Computed properties of NaBaOH (P4/nmm)

NaBaOH was derived from LiBaOH (P4/nmm) by replacing Li by Na.

Structure relaxed by r2SCAN in our DFT code. Also run on that structure: the hybrid HSE06 (VASP) and RPA@r2SCAN (VASP). Relaxed separately: PBEsol (our DFT code).

Computing times, on virtual CPUs of a shared AMD EPYC server
Method | k-points | One run
r2SCAN (our DFT code) | 10×10×5 | 56 s on 1 CPU
r2SCAN (VASP) | 10×10×5 | not given
PBEsol (our DFT code) | 10×10×5 | 43 s on 1 CPU
revTPSS (VASP) | 10×10×5 | not given
rMGGAC (VASP) | 10×10×5 | not given
HSE06 (VASP) | 10×10×6 | not given
sX-LDA (VASP) | 6×6×3 | not given
RPA@r2SCAN (VASP) | n/a | not given
HSE06+BSE (VASP) | 7×7×4 | not given
One run is the wall time to compute the 8-atom cell from scratch, at fixed geometry with those k-points, plus any analysis of its bands, orbitals and charges, which differs between methods. HSE06 (VASP) takes its exact exchange from every second k-point along each axis. The time of a method with +BSE in its name includes its semilocal bands and screening, but not the run whose gap it borrows. The RPA's time for a cell covers about twenty starts of its program, on the primitive cell and several k-meshes, which count as one run.

A machine-learned potential finds that this structure, once disturbed, distorts and gains at least 16 meV per atom. The RPA's numerical error is about 5 meV per atom in a crystal with a clear gap and 15 in one without, or at times three times that, so it doesn't resolve smaller differences.

{"space_group": "P4/nmm (No. 129, origin choice 1)", "abc_angstrom": [4.042, 4.042, 8.408], "angles": [90, 90, 90], "sites": [["H", "2a", 0, 0, 0], ["Na", "2c", 0.5, 0, 0.0952], ["O", "2c", 0.5, 0, 0.3662], ["Ba", "2c", 0, 0.5, 0.3392]]}

Ba has 5 O at 2.48 to 2.87 Å; Na has 4 H at 2.17 and 1 O at 2.28 Å.

At 0 K, PBEsol finds it unstable against strain.

Property | Method and value
Band gap (eV) | r2SCAN gives 2.57, HSE06 gives 3.23, PBEsol gives 1.92
Formation energy (eV/atom) | r2SCAN gives −1.472, PBEsol gives −1.351, RPA@r2SCAN gives −1.497
Volume per atom (Å³) | r2SCAN gives 17.18, PBEsol gives 16.79
Harmonic-mean electron mass (m_e) | r2SCAN gives 0.538, PBEsol gives 0.521
Highest TO phonon at Γ (cm⁻¹) | PBEsol gives 1050

In r2SCAN the gap is direct; the valence edge is mainly H s; the conduction edge is mainly Ba d. Excitons were added by the Bethe-Salpeter equation (HSE06+BSE, in VASP), on r2SCAN bands moved rigidly to the gap of HSE06. The equation's k-mesh and limited bands can put its refractive index 5% off, or 10% near the absorption edge. HSE06's gap is often 1 to 3 eV too narrow in a wide-gap crystal, and about 1 eV in a thin film, which puts the excitons too low by as much, and an index up to 15% too high. In HSE06+BSE, the mean refractive index at 589 nm is 2.13. The cohesive energies that follow leave out zero-point motion and spin-orbit coupling. Auxiliary-field quantum Monte Carlo (AFQMC, in our DFT code with VASP) gives a cohesive energy of 3.47 ± 0.10 eV/atom at the r2SCAN geometry, while PBEsol gives 3.59, r2SCAN gives 3.52, Hartree-Fock gives 2.18 and the RPA on Hartree-Fock's orbitals gives 3.24.